Relaxed structures from a DFT study of interstitial C in InP (F-43m)

They can include metastable forms and reference structures, such as a clean host or a free molecule. Learned potentials proposed many of the starting structures, and made any amorphous part.

A periodic cell (CIn27P27, charge +2), relaxed in r2SCAN+rVV10:
55
Lattice="-8.8286 0 8.8286 0 8.8286 8.8286 -8.8286 8.8286 0" pbc="T T T"
In -5.906 5.909 0.061
In -3.174 3.184 0.356
In -8.771 5.907 2.926
In -5.895 8.783 2.939
In -5.846 2.929 2.985
In -2.918 5.875 2.995
In -11.713 8.786 3.023
In -8.788 11.713 3.011
P -4.372 4.382 4.459
P -7.323 7.323 4.457
P -10.264 10.263 4.472
In -8.478 3.173 5.662
In -3.055 8.556 5.767
In -11.718 5.876 5.941
In -5.835 5.875 5.915
In -14.632 8.785 5.943
In -8.792 8.798 5.926
In -11.732 11.745 5.929
In -5.871 11.716 5.943
In -8.77 14.628 5.936
P -7.278 4.408 7.448
P -10.26 7.332 7.399
P -13.188 10.262 7.395
P -7.328 10.252 7.406
P -10.257 13.193 7.401
P -4.38 7.291 7.456
In -8.794 5.901 8.861
In -11.732 8.799 8.868
In -5.879 8.799 8.866
In -14.647 11.713 8.873
In -8.791 11.735 8.867
In -11.721 14.63 8.885
In -8.793 17.565 8.86
P -13.204 7.326 10.337
P -16.183 10.272 10.304
P -10.254 10.255 10.33
P -7.324 13.201 10.336
P -10.295 16.156 10.323
P -10.209 4.412 10.38
P -7.304 7.309 10.354
P -4.398 10.216 10.381
P -13.207 13.185 10.357
In -8.79 8.802 11.776
In -11.72 11.715 11.789
In -14.667 14.668 11.819
P -10.261 13.253 13.227
P -10.197 7.287 13.273
P -7.276 10.214 13.26
P -13.236 10.255 13.254
P -16.129 13.184 13.278
P -13.197 16.131 13.287
P -10.949 11.006 15.542
P -13.264 13.258 16.228
P -16.161 16.155 16.19
C -10.117 9.904 16.352

A periodic cell (CIn27P27, charge +4), relaxed in r2SCAN+rVV10:
55
Lattice="-8.8286 0 8.8286 0 8.8286 8.8286 -8.8286 8.8286 0" pbc="T T T"
In -5.987 5.995 0.043
In -0.09 0.091 0.093
In -2.76 2.813 0.098
In -2.737 0.219 2.723
In -0.128 2.805 2.749
In -8.77 5.866 2.945
In -5.889 2.987 2.961
In -2.975 5.915 2.971
In -5.872 8.769 2.953
P -4.399 4.408 4.404
P -7.334 7.321 4.415
P -10.259 10.311 4.471
In -8.752 2.924 5.853
In -2.962 2.979 5.89
In -11.441 5.91 5.938
In -5.869 5.858 5.874
In -8.791 8.759 5.872
In -2.94 8.759 5.867
In -5.973 0.047 5.975
In -0.037 5.983 5.983
In -5.957 11.404 5.964
P -7.328 4.384 7.334
P -4.399 7.314 7.337
P -13.201 10.266 7.326
P -10.263 13.21 7.339
P -10.245 7.425 7.449
P -7.457 10.191 7.466
In -5.853 2.923 8.76
In -8.755 5.876 8.764
In -2.932 5.856 8.768
In -5.859 8.756 8.786
In -11.777 8.877 8.881
In -8.871 11.768 8.881
P -7.431 7.425 10.25
P -4.474 10.324 10.249
P -13.203 13.191 10.236
P -10.291 4.506 10.279
P -13.226 7.346 10.282
P -16.109 10.304 10.314
P -7.341 13.221 10.273
P -10.319 16.113 10.323
P -10.345 10.339 10.355
In -5.917 5.909 11.442
In -8.87 8.873 11.777
In -11.815 11.796 11.825
P -10.271 7.336 13.222
P -13.228 10.231 13.238
P -7.317 10.268 13.201
P -10.234 13.198 13.218
P -15.749 13.491 13.567
P -13.536 15.714 13.55
C -14.314 14.29 14.313
P -13.574 13.501 15.76
P -10.303 10.3 16.105
P -16.29 16.297 16.287

A periodic cell (CIn27P27), relaxed in r2SCAN+rVV10:
55
Lattice="-8.8286 0 8.8286 0 8.8286 8.8286 -8.8286 8.8286 0" pbc="T T T"
In -2.862 2.86 0.086
In -5.878 2.975 2.906
In -2.994 5.877 2.899
In -8.818 5.879 2.955
P -4.415 4.405 4.424
P -7.35 7.357 4.425
P -10.284 10.306 4.409
In -5.824 0.311 5.947
In -2.933 2.943 5.877
In -8.867 2.972 5.894
In -5.886 5.887 5.891
In -8.831 8.835 5.895
In -2.97 8.849 5.903
In -0.311 5.824 5.954
P -10.327 7.352 7.325
P -7.347 10.302 7.35
P -7.353 4.403 7.36
P -4.401 7.334 7.373
P -13.131 10.355 7.472
P -10.347 13.126 7.481
In -5.898 2.942 8.841
In -8.877 5.875 8.783
In -5.871 8.848 8.805
In -11.704 8.793 8.897
In -8.789 11.694 8.909
In -11.754 14.722 8.854
P -7.366 7.338 10.217
P -10.265 4.415 10.34
P -13.278 7.352 10.272
P -16.192 10.307 10.322
P -4.41 10.251 10.346
P -13.125 13.123 10.262
P -7.355 13.262 10.286
P -10.282 16.19 10.324
P -10.2 10.19 10.402
In -5.828 5.818 11.47
In -14.707 8.833 11.773
In -11.694 11.691 11.817
In -8.71 8.696 11.892
In -17.552 11.908 11.883
In -11.843 17.57 11.872
P -10.387 7.34 13.236
P -7.366 10.375 13.234
P -10.314 13.261 13.248
P -13.257 10.303 13.259
P -15.916 13.65 13.524
P -13.694 15.94 13.474
C -15.342 15.321 14.093
In -11.837 14.699 14.718
In -14.665 11.809 14.77
P -15.967 15.95 15.739
P -10.258 10.251 16.193
P -13.148 13.168 16.284
In -14.717 14.702 17.588
In -17.567 17.576 17.598

A periodic cell (CIn27P27, atomic moments summing to 1 μB), relaxed in r2SCAN+rVV10:
55
Lattice="-8.8286 0 8.8286 0 8.8286 8.8286 -8.8286 8.8286 0" pbc="T T T"
In -2.764 0.2 2.749
In -2.946 5.828 2.932
In -5.895 8.773 2.933
P -4.425 4.359 4.404
P -7.372 7.294 4.402
P -10.224 10.345 4.412
In -5.902 5.829 5.877
In -8.9 8.728 5.86
In -2.941 8.773 5.878
In -5.925 11.645 5.908
In -11.776 11.741 5.883
In -8.823 14.659 5.873
In -6.023 0.233 6.021
P -10.38 7.215 7.294
P -4.418 7.293 7.344
P -7.368 4.373 7.37
P -7.407 10.163 7.36
P -10.292 13.197 7.359
P -13.24 10.365 7.458
In -8.832 5.874 8.832
In -11.8 8.737 8.777
In -5.902 8.734 8.832
In -8.843 11.689 8.814
In -2.917 11.716 8.823
In -11.783 14.661 8.815
In -5.886 14.657 8.814
In -8.8 17.58 8.808
In -14.728 11.794 8.899
P -4.458 10.291 10.237
P -10.29 4.365 10.293
P -13.255 7.289 10.292
P -16.19 10.244 10.293
P -10.299 10.178 10.261
P -13.203 13.189 10.321
P -7.388 13.195 10.27
P -10.294 16.128 10.277
P -7.293 7.248 10.37
In -11.756 11.661 11.738
In -8.823 8.743 11.757
In -17.608 11.769 11.758
In -5.903 11.75 11.751
In -8.842 14.658 11.77
In -14.657 14.561 11.865
P -10.302 7.29 13.239
P -13.247 10.229 13.238
P -7.43 10.312 13.201
P -10.284 13.129 13.2
P -16.187 13.149 13.283
C -13.311 15.334 13.354
P -12.92 16.969 13.518
In -8.853 11.745 14.733
In -11.84 14.428 14.696
P -16.152 16.137 16.145
P -10.288 10.225 16.188
P -13.295 13.084 16.238

A periodic cell (CIn27P27, charge -2), relaxed in r2SCAN+rVV10:
55
Lattice="-8.8286 0 8.8286 0 8.8286 8.8286 -8.8286 8.8286 0" pbc="T T T"
In -9.028 8.918 0.31
In -2.923 5.83 2.931
In -5.9 8.799 2.906
In -3.046 0.122 3.057
P -4.446 4.393 4.431
P -7.404 7.338 4.408
P -10.282 10.348 4.412
In -5.93 5.877 5.884
In -0.066 5.973 5.944
In -8.906 8.813 5.898
In -2.998 8.889 5.9
In -11.817 11.71 5.881
P -10.319 7.243 7.339
P -4.429 7.336 7.349
P -13.246 10.145 7.32
P -7.369 10.307 7.29
P -10.296 13.176 7.327
P -7.362 4.352 7.358
In -14.766 11.581 8.745
In -2.915 5.864 8.774
In -11.774 8.715 8.834
In -5.898 8.878 8.766
In -8.837 11.693 8.825
In -5.915 14.658 8.751
In -11.787 3.048 8.886
In -8.873 5.801 8.867
P -13.108 12.955 10.059
P -7.32 7.325 10.2
P -13.275 7.265 10.293
P -10.238 10.143 10.297
P -4.463 10.329 10.295
P -7.397 13.197 10.297
P -16.23 10.367 10.416
P -10.483 16.14 10.45
P -10.19 4.31 10.453
In -5.764 5.671 11.322
In -8.741 8.71 11.817
In -11.726 11.627 11.751
In -5.938 11.758 11.798
In -8.866 14.673 11.771
In -17.262 12.066 12.258
P -13.027 15.811 12.935
P -13.303 10.305 13.23
P -10.242 13.078 13.216
P -10.366 7.375 13.259
P -7.338 10.228 13.297
P -15.434 14.47 13.715
C -14.449 15.849 13.994
In -15.01 11.914 14.409
In -8.83 11.671 14.746
In -11.723 14.533 14.695
In -15.026 17.588 15.042
P -13.304 13.13 16.125
P -10.355 10.295 16.263
P -16.491 16.209 16.554

A periodic cell (CIn27P27, charge -1, atomic moments summing to 0.5 μB), relaxed in r2SCAN+rVV10:
55
Lattice="-8.8286 0 8.8286 0 8.8286 8.8286 -8.8286 8.8286 0" pbc="T T T"
In -9.031 8.895 0.282
In -5.913 8.785 2.905
In -3.013 0.125 3.034
In -2.914 5.83 2.96
P -4.444 4.386 4.435
P -7.407 7.33 4.412
P -10.288 10.33 4.429
In -5.935 5.865 5.88
In -8.902 8.798 5.896
In -3.013 8.895 5.905
In -11.811 11.718 5.883
In -0.044 6.019 5.975
P -4.444 7.338 7.339
P -13.243 10.145 7.311
P -7.387 10.328 7.278
P -10.287 13.195 7.311
P -7.373 4.349 7.353
P -10.322 7.253 7.353
In -14.784 11.568 8.729
In -2.929 5.862 8.757
In -11.784 8.725 8.84
In -5.891 8.896 8.751
In -8.845 11.722 8.825
In -5.911 14.659 8.816
In -11.755 3.035 8.919
In -8.869 5.797 8.863
P -13.15 12.972 10.049
P -7.342 7.362 10.189
P -13.254 7.269 10.318
P -10.264 10.18 10.286
P -4.461 10.325 10.304
P -7.402 13.194 10.319
P -16.232 10.333 10.391
P -10.481 16.125 10.43
P -10.167 4.322 10.482
In -5.78 5.714 11.292
In -11.755 11.664 11.744
In -8.782 8.746 11.801
In -5.936 11.75 11.81
In -8.878 14.676 11.781
In -17.269 11.964 12.241
P -12.989 15.791 12.897
P -13.32 10.31 13.214
P -10.262 13.088 13.226
P -10.359 7.388 13.272
P -7.355 10.223 13.293
P -15.425 14.402 13.703
C -14.407 15.815 13.954
In -14.971 11.896 14.436
In -8.842 11.672 14.748
In -11.716 14.519 14.74
In -15.003 17.593 15.005
P -13.299 13.142 16.174
P -10.359 10.293 16.263
P -16.435 16.219 16.55

A periodic cell (CIn27P27, charge +1, atomic moments summing to 0.5 μB), relaxed in r2SCAN+rVV10:
55
Lattice="-8.8286 0 8.8286 0 8.8286 8.8286 -8.8286 8.8286 0" pbc="T T T"
In -2.837 2.832 0.112
In -5.881 2.977 2.912
In -2.984 5.876 2.913
In -8.818 5.885 2.957
In -5.884 8.825 2.951
P -4.423 4.412 4.418
P -7.354 7.356 4.422
P -10.292 10.295 4.428
In -5.85 0.296 5.928
In -8.864 2.977 5.892
In -2.952 2.95 5.869
In -5.89 5.892 5.887
In -0.294 5.851 5.93
In -8.824 8.826 5.892
In -2.975 8.854 5.896
P -10.319 7.359 7.339
P -7.357 10.309 7.344
P -7.361 4.412 7.353
P -4.415 7.35 7.359
P -13.16 10.352 7.446
P -10.353 13.156 7.44
In -5.908 2.951 8.823
In -8.863 5.877 8.792
In -2.947 5.899 8.828
In -5.879 8.852 8.8
In -11.73 8.804 8.873
In -8.8 11.731 8.87
P -7.383 7.367 10.233
P -13.162 13.155 10.249
P -10.257 4.417 10.347
P -13.264 7.359 10.285
P -4.419 10.246 10.35
P -16.175 10.296 10.313
P -7.361 13.261 10.285
P -10.294 16.168 10.315
P -10.253 10.253 10.351
In -5.842 5.846 11.482
In -8.781 8.777 11.819
In -11.733 11.732 11.804
In -17.589 11.83 11.845
In -11.803 17.596 11.838
P -10.372 7.37 13.217
P -13.261 10.309 13.246
P -7.386 10.368 13.218
P -10.318 13.263 13.241
P -15.917 13.621 13.517
P -13.634 15.922 13.497
C -15.176 15.179 14.257
In -14.643 11.784 14.79
In -11.789 14.655 14.777
P -15.937 15.922 15.799
P -10.254 10.248 16.185
P -13.128 13.132 16.304
In -14.654 14.653 17.644
In -17.606 17.601 17.64

A periodic cell (CIn27P27, charge +3, atomic moments summing to 0.5 μB), relaxed in r2SCAN+rVV10:
55
Lattice="-8.8286 0 8.8286 0 8.8286 8.8286 -8.8286 8.8286 0" pbc="T T T"
In -5.969 5.985 0.017
In -0.096 0.087 0.104
In -2.792 2.8 0.144
In -2.91 0.044 2.921
In -0.078 2.856 2.87
In -8.774 5.881 2.912
In -5.88 8.777 2.928
In -5.883 2.963 2.953
In -2.963 5.891 2.962
P -4.402 4.399 4.408
P -7.337 7.328 4.407
P -10.292 10.287 4.453
In -8.768 2.919 5.867
In -2.951 2.954 5.885
In -11.429 5.935 5.923
In -5.869 5.867 5.868
In -8.798 8.79 5.857
In -2.93 8.77 5.873
In -5.948 11.431 5.936
In -5.969 0.03 5.97
In -0.017 5.976 5.962
P -7.327 4.385 7.334
P -4.398 7.322 7.337
P -13.211 10.263 7.331
P -10.261 13.213 7.323
P -10.225 7.434 7.448
P -7.443 10.212 7.445
In -5.868 2.91 8.773
In -8.779 5.85 8.777
In -2.903 5.873 8.771
In -5.85 8.789 8.786
In -11.775 8.871 8.877
In -8.863 11.781 8.869
P -7.445 7.439 10.218
P -13.205 13.205 10.216
P -10.279 4.468 10.303
P -13.22 7.334 10.28
P -16.14 10.311 10.321
P -10.344 10.35 10.346
P -4.454 10.283 10.297
P -7.323 13.221 10.268
P -10.329 16.144 10.33
In -5.92 5.938 11.419
In -8.872 8.873 11.773
In -11.818 11.816 11.817
P -10.274 7.333 13.217
P -13.222 10.23 13.223
P -7.327 10.267 13.212
P -10.22 13.208 13.21
P -15.726 13.514 13.527
P -13.514 15.73 13.515
C -14.293 14.3 14.285
P -13.544 13.517 15.722
P -10.311 10.303 16.132
P -16.284 16.282 16.279

A periodic cell (CIn27P27, charge +4), relaxed in r2SCAN+rVV10:
55
Lattice="-8.8286 0 8.8286 0 8.8286 8.8286 -8.8286 8.8286 0" pbc="T T T"
In -2.768 0.18 2.834
In -5.826 2.995 2.868
In -8.771 5.912 2.924
P -4.395 4.41 4.381
P -7.299 7.337 4.391
P -10.143 10.292 4.415
In -2.77 3.05 5.697
In -0.12 5.831 5.879
In -5.824 5.906 5.855
C -13.074 8.814 5.878
In -8.679 8.826 5.887
In -11.59 5.794 6.053
P -13.123 9.994 7.04
P -7.341 4.407 7.258
P -4.403 7.365 7.338
P -10.141 7.356 7.361
P -7.302 10.322 7.376
P -10.351 13.202 7.412
In -11.703 2.945 8.825
In -14.644 5.873 8.828
In -8.748 5.856 8.843
In -2.991 5.911 8.811
In -5.825 8.852 8.799
In -8.773 11.791 8.806
In -11.594 8.669 8.921
In -0.102 8.819 8.857
In -6.134 3.104 8.984
P -10.349 10.393 10.237
P -10.228 4.396 10.296
P -13.207 7.332 10.293
P -7.354 7.446 10.281
P -16.162 10.193 10.294
P -4.383 10.315 10.28
P -13.267 13.259 10.314
P -7.336 13.267 10.271
P -10.337 16.134 10.328
In -6.143 5.765 11.643
In -11.718 5.864 11.745
In -8.959 8.841 11.684
In -17.556 11.791 11.737
In -14.641 8.802 11.791
In -11.821 11.77 11.789
P -7.526 10.459 13.05
P -10.304 7.353 13.226
P -13.219 10.284 13.249
P -10.337 13.306 13.158
P -16.169 13.223 13.34
P -13.076 16.466 13.53
In -11.759 8.822 14.706
In -6.696 8.844 14.664
In -14.64 11.745 14.736
In -8.937 11.84 14.678
P -10.288 10.292 16.157
P -13.2 13.231 16.198
P -16.336 16.048 16.291

A periodic cell (CIn27P27, charge +3, atomic moments summing to 0.5 μB), relaxed in r2SCAN+rVV10:
55
Lattice="-8.8286 0 8.8286 0 8.8286 8.8286 -8.8286 8.8286 0" pbc="T T T"
In -2.929 2.889 0.079
In -8.842 8.801 0.059
In -8.827 11.734 2.947
In -5.848 2.787 3.125
In -8.983 5.901 3.114
P -4.47 4.46 4.379
P -7.301 7.265 4.374
P -10.303 10.26 4.408
In -3.032 2.904 5.763
In -8.84 8.722 5.777
In -8.809 2.899 6.048
In -11.804 5.894 6.035
In -5.89 5.866 5.956
In -14.648 8.744 6.013
In -2.947 8.801 5.956
P -7.24 10.128 7.19
P -10.483 13.369 7.165
P -7.33 4.404 7.436
P -10.225 7.343 7.411
P -4.437 7.345 7.411
P -13.217 10.33 7.393
In -8.841 11.788 7.983
In -11.719 8.865 8.776
In -8.804 5.853 8.903
In -5.891 8.799 8.917
In -14.715 11.751 8.886
In -11.814 14.719 8.896
P -13.229 7.334 10.244
P -10.292 4.376 10.327
P -16.187 10.264 10.316
C -8.879 11.704 10.289
P -13.223 13.202 10.345
P -10.305 16.133 10.338
P -7.347 7.328 10.371
P -4.429 10.262 10.361
P -7.658 12.86 10.441
P -10.008 10.472 10.537
In -11.78 5.861 11.721
In -14.714 8.786 11.724
In -14.696 14.679 11.825
In -11.79 17.603 11.818
In -8.682 8.729 11.991
In -11.824 11.877 11.95
P -10.379 7.359 13.219
P -13.194 10.193 13.203
P -16.188 13.194 13.249
P -13.228 16.125 13.314
P -7.32 10.24 13.447
P -10.299 13.199 13.434
In -8.84 5.917 14.601
In -14.651 11.716 14.606
P -13.258 13.111 16.223
P -16.263 16.133 16.203
P -10.319 10.243 16.258
In -14.691 14.715 17.527

A periodic cell (CIn27P27, charge +2), relaxed in r2SCAN+rVV10:
55
Lattice="-8.8286 0 8.8286 0 8.8286 8.8286 -8.8286 8.8286 0" pbc="T T T"
In -5.804 2.954 3.047
In -2.927 5.838 3.06
P -7.63 7.595 4.133
P -9.955 9.915 4.265
P -4.349 4.371 4.569
C -8.729 8.774 4.719
In -6.024 6.04 5.817
In -11.712 5.931 5.857
In -14.668 8.811 5.856
In -11.575 11.59 5.935
In -8.775 8.908 6.886
P -7.395 4.477 7.317
P -4.465 7.405 7.304
P -13.176 10.22 7.363
P -10.214 13.186 7.357
P -10.401 7.246 7.635
P -7.145 10.515 7.674
In -5.826 3.012 8.675
In -3.03 5.808 8.655
In -14.67 5.889 8.811
In -8.789 5.802 8.986
In -11.841 8.827 9.018
In -5.761 8.81 8.98
In -8.808 11.889 9.025
P -16.158 10.312 10.095
P -10.338 16.132 10.057
P -13.237 13.226 10.26
P -10.33 4.347 10.38
P -13.263 7.278 10.415
P -7.324 7.352 10.357
P -10.277 10.304 10.369
P -4.32 10.363 10.363
P -7.231 13.288 10.398
In -2.907 8.706 11.593
In -14.677 8.975 11.602
In -17.507 11.764 11.633
In -8.944 14.697 11.559
In -8.797 8.833 11.821
In -11.775 11.8 11.78
In -14.667 14.691 11.773
P -13.262 10.296 13.225
P -16.171 13.203 13.225
P -10.268 13.289 13.206
P -13.176 16.193 13.206
P -10.268 7.348 13.271
P -7.319 10.301 13.267
In -11.765 8.839 14.682
In -14.671 11.804 14.698
In -8.816 11.796 14.674
In -17.619 14.696 14.7
P -10.303 10.327 16.12
P -16.123 16.148 16.142
P -13.189 13.274 16.155
In -8.82 8.813 17.504
In -11.744 11.785 17.613

A periodic cell (CIn27P27, charge +2), relaxed in r2SCAN+rVV10:
55
Lattice="-8.8286 0 8.8286 0 8.8286 8.8286 -8.8286 8.8286 0" pbc="T T T"
In -5.847 2.914 2.975
P -7.411 7.385 4.345
P -4.413 4.445 4.412
P -10.291 10.312 4.363
In -5.812 6.051 5.805
In -8.859 14.528 5.771
In -2.979 2.917 5.851
In -8.694 3.104 5.897
In -11.78 5.91 5.877
In -8.841 8.856 5.864
In -5.858 11.678 5.866
P -7.324 4.638 7.32
P -10.337 7.411 7.323
P -10.312 13.156 7.346
P -4.347 7.379 7.411
P -13.299 10.314 7.366
P -7.349 10.27 7.351
In -5.899 3.112 8.693
C -8.82 1.053 8.839
In -8.83 6.046 8.826
In -11.797 8.86 8.815
In -5.862 8.855 8.84
In -8.829 11.718 8.828
In -11.888 14.525 8.798
In -8.83 16.565 8.835
In -5.773 14.531 8.859
In -11.753 3.103 8.959
P -16.502 10.512 9.983
P -13.313 7.388 10.246
P -10.334 4.636 10.332
P -7.32 7.407 10.334
P -10.306 10.271 10.308
P -4.357 10.309 10.29
P -7.342 13.155 10.312
P -13.304 13.145 10.365
P -10.465 15.831 10.464
In -14.888 8.877 11.6
In -8.965 3.112 11.764
In -5.879 5.907 11.779
In -11.851 6.052 11.841
In -8.816 8.855 11.791
In -11.794 11.677 11.798
In -11.754 17.65 11.757
In -8.794 14.527 11.885
P -16.121 13.146 13.185
P -13.245 16.209 13.245
P -10.245 7.378 13.306
P -13.236 10.169 13.251
P -7.365 10.311 13.293
P -10.36 13.148 13.306
In -5.906 8.824 14.731
In -11.593 8.858 14.889
P -16.028 15.838 16.026
P -13.178 13.149 16.128
P -9.972 10.485 16.509

A periodic cell (CIn27P27, charge +1, atomic moments summing to 0.5 μB), relaxed in r2SCAN+rVV10:
55
Lattice="-8.8286 0 8.8286 0 8.8286 8.8286 -8.8286 8.8286 0" pbc="T T T"
In -2.96 0.034 2.973
P -7.329 7.301 4.331
P -4.391 4.403 4.368
P -10.245 10.295 4.41
In -2.954 2.908 5.846
In -5.868 5.87 5.846
In -0.16 5.872 5.767
In -3.033 8.849 5.818
In -8.65 8.907 5.821
In -11.63 5.997 5.901
In -14.702 8.833 5.882
P -7.319 4.383 7.317
P -10.078 7.404 7.309
P -4.437 7.36 7.33
P -10.362 13.234 7.335
P -13.216 10.257 7.353
P -7.301 10.385 7.398
In -11.662 8.778 8.713
C -13.608 5.811 8.808
In -8.722 5.88 8.822
In -2.993 5.891 8.815
In -5.857 8.854 8.828
In -0.182 8.948 8.829
In -8.998 11.671 8.799
In -14.694 11.751 8.799
In -6.909 14.723 8.801
In -11.636 2.945 8.924
P -13.05 7.012 9.963
P -16.161 10.238 10.238
P -10.099 4.36 10.338
P -7.302 7.375 10.311
P -10.383 10.222 10.328
P -4.389 10.337 10.297
P -13.266 13.233 10.292
P -10.371 16.201 10.296
P -7.682 13.099 10.449
In -14.681 8.627 11.545
In -11.662 5.776 11.729
In -5.881 11.8 11.735
In -8.801 8.833 11.754
In -17.494 11.716 11.836
In -11.856 11.729 11.77
In -14.683 14.733 11.789
In -9.018 14.735 11.866
P -10.383 7.403 13.152
P -13.382 10.275 13.195
P -7.339 10.3 13.226
P -10.396 13.181 13.281
P -16.134 13.286 13.307
P -13.215 16.183 13.283
In -8.815 11.773 14.689
In -14.608 11.962 14.88
P -16.503 16.369 16.01
P -10.396 10.349 16.094
P -12.965 13.519 16.468

A periodic cell (CIn27P27, atomic moments summing to 1 μB), relaxed in r2SCAN+rVV10:
55
Lattice="-8.8286 0 8.8286 0 8.8286 8.8286 -8.8286 8.8286 0" pbc="T T T"
In -5.794 2.972 2.975
In -8.791 5.88 2.953
In -11.719 8.831 2.956
In -5.876 8.806 2.964
P -4.314 4.435 4.441
P -7.337 7.333 4.448
P -10.242 10.294 4.427
In -8.793 2.942 5.909
In -11.711 5.905 5.936
In -5.82 5.889 5.896
In -14.672 8.807 5.899
In -8.791 8.832 5.913
In -11.691 11.78 5.906
In -5.883 11.774 5.93
P -4.289 7.336 7.325
P -13.228 10.326 7.337
P -7.32 4.429 7.359
P -10.271 7.388 7.421
P -7.26 10.249 7.352
P -10.196 13.177 7.42
In -11.727 2.946 8.84
In -11.965 8.703 8.783
In -17.606 8.825 8.831
In -5.762 8.803 8.8
In -8.655 11.702 8.848
In -14.697 11.776 8.836
In -5.91 14.641 8.826
In -11.679 14.703 8.825
In -8.786 5.893 8.852
C -9.432 10.234 10.197
P -10.252 4.413 10.312
P -13.328 7.238 10.324
P -7.21 7.297 10.26
P -16.143 10.292 10.311
P -4.36 10.296 10.316
P -7.314 13.218 10.35
P -13.225 13.277 10.274
P -10.246 16.184 10.314
P -10.997 9.921 10.78
In -8.537 8.854 11.721
In -11.698 5.929 11.774
In -17.605 11.778 11.782
In -14.655 14.71 11.802
In -11.962 11.926 11.961
P -10.159 7.405 13.178
P -13.299 10.278 13.328
P -7.254 10.342 13.3
P -16.14 13.241 13.259
P -10.262 13.25 13.277
P -13.18 16.178 13.267
In -11.674 8.838 14.656
In -17.644 14.706 14.716
P -10.257 10.292 16.196
P -13.202 13.233 16.196
P -16.152 16.163 16.189

A periodic cell (CIn27P27, atomic moments summing to 1 μB), relaxed in r2SCAN+rVV10:
55
Lattice="-8.8286 0 8.8286 0 8.8286 8.8286 -8.8286 8.8286 0" pbc="T T T"
In -5.912 5.898 0.013
In -8.827 8.839 0.02
In -2.759 0.198 2.773
In -0.048 2.946 2.953
In -5.906 2.955 2.976
In -8.822 5.876 2.969
In -2.98 5.9 2.975
In -5.92 8.841 2.976
P -4.451 4.424 4.45
P -7.381 7.36 4.452
P -10.309 10.345 4.476
In -8.782 2.886 5.93
In -3.023 2.938 5.935
In -5.921 5.893 5.933
In -8.847 8.841 5.918
In -2.975 8.84 5.929
In -5.925 11.775 5.913
In -11.571 5.779 5.951
In -0.121 5.864 5.964
P -13.328 10.239 7.347
P -7.361 4.393 7.407
P -10.298 7.379 7.425
P -4.444 7.356 7.404
P -7.394 10.314 7.406
P -10.416 13.227 7.442
In -8.842 5.873 8.862
In -11.835 8.839 8.851
In -5.916 8.835 8.854
In -14.7 11.775 8.885
In -8.887 11.781 8.869
In -11.856 14.731 8.94
P -10.344 4.42 10.321
P -13.285 7.355 10.332
P -7.426 7.393 10.312
P -16.211 10.308 10.332
P -10.378 10.311 10.324
P -4.441 10.346 10.282
P -7.364 13.227 10.311
P -10.242 16.178 10.279
P -13.355 13.296 10.429
In -8.899 8.86 11.791
In -11.827 11.804 11.815
In -6.155 5.908 11.907
P -12.538 15.898 12.839
P -7.371 10.279 13.243
P -10.343 7.363 13.28
P -13.278 10.299 13.285
P -10.2 13.128 13.259
P -16.331 13.18 13.338
C -14.107 16.062 13.482
In -6.057 8.756 14.765
P -10.313 10.298 16.219
P -13.263 13.289 16.15
P -16.29 16.143 16.255
In -11.804 11.821 17.626

A periodic cell (CIn27P27), relaxed in r2SCAN+rVV10:
55
Lattice="-8.8286 0 8.8286 0 8.8286 8.8286 -8.8286 8.8286 0" pbc="T T T"
In -5.871 5.859 0.054
In -5.812 2.941 2.949
In -8.78 5.888 2.941
In -11.69 8.848 2.958
P -4.316 4.401 4.401
P -7.279 7.346 4.395
P -10.208 10.301 4.434
In -11.726 5.897 5.935
In -5.804 5.874 5.855
In -14.664 8.831 5.907
In -8.709 8.84 5.879
In -11.677 11.795 5.9
In -8.788 14.69 5.938
In -5.903 11.784 6.04
P -7.301 4.363 7.27
P -4.308 7.359 7.279
P -10.169 7.334 7.357
P -13.145 10.3 7.371
P -7.33 10.275 7.453
P -10.21 13.175 7.455
In -11.688 2.94 8.841
In -8.721 5.815 8.808
In -2.854 5.94 8.79
In -17.58 8.848 8.836
In -11.676 8.759 8.773
In -5.747 8.807 8.789
In -14.668 11.771 8.806
In -8.87 11.589 9.004
P -7.185 7.261 10.208
C -9.824 9.99 10.221
P -13.338 13.437 10.191
P -10.212 4.404 10.313
P -13.191 7.33 10.307
P -16.098 10.305 10.315
P -4.335 10.291 10.305
P -7.348 13.181 10.327
P -10.23 16.202 10.304
P -11.292 9.934 11.112
In -8.629 8.718 11.607
In -11.671 5.913 11.783
In -14.61 8.859 11.799
In -17.566 11.785 11.793
In -12.111 12.133 11.863
In -14.695 14.767 11.853
P -10.152 7.354 13.224
P -7.3 10.251 13.192
P -10.292 13.263 13.236
P -16.12 13.237 13.306
P -13.162 16.203 13.275
P -13.279 10.358 13.381
In -11.662 8.851 14.637
In -8.803 11.727 14.638
P -10.231 10.292 16.179
P -13.186 13.251 16.249
P -16.124 16.174 16.214

A periodic cell (CIn27P27, charge -1, atomic moments summing to 0.5 μB), relaxed in r2SCAN+rVV10:
55
Lattice="-8.8286 0 8.8286 0 8.8286 8.8286 -8.8286 8.8286 0" pbc="T T T"
P -10.18 10.169 4.241
P -7.281 7.229 4.323
P -4.335 4.322 4.403
In -11.667 11.492 5.734
In -8.727 8.748 5.768
In -2.967 8.791 5.843
In -5.852 5.77 5.87
In -14.471 9.066 6.074
C -12.836 10.146 7.077
P -10.233 7.3 7.224
P -10.301 13.17 7.216
P -4.425 7.292 7.322
P -7.348 10.264 7.285
P -7.457 4.443 7.351
P -12.925 11.42 8.293
In -11.741 8.819 8.554
In -8.853 11.749 8.749
In -11.898 14.46 8.728
In -8.861 5.945 8.827
In -5.886 8.806 8.778
In -0.067 8.772 8.775
In -6.268 3.164 9.175
P -10.362 16.03 10.149
P -13.191 7.39 10.177
P -10.32 10.253 10.218
P -4.41 10.279 10.249
P -7.341 13.197 10.22
P -10.323 4.428 10.261
P -7.383 7.41 10.3
P -16.336 10.209 10.366
P -13.398 13.438 10.512
In -2.909 8.749 11.634
In -11.853 11.75 11.627
In -11.786 5.91 11.745
In -14.689 8.791 11.696
In -5.877 11.77 11.745
In -8.841 14.672 11.679
In -8.847 3.009 11.761
In -8.828 8.904 11.778
In -5.936 6.114 11.943
P -10.327 13.182 13.137
P -10.278 7.359 13.218
P -13.255 10.269 13.186
P -16.189 13.281 13.239
P -7.289 10.309 13.296
P -13.196 16.328 13.311
In -11.759 14.686 14.608
In -14.715 11.764 14.655
In -8.861 11.775 14.671
In -17.622 14.749 14.737
P -10.333 10.282 16.14
P -13.242 13.247 16.121
P -16.109 16.28 16.146
In -11.788 11.775 17.608
In -14.718 14.727 17.607
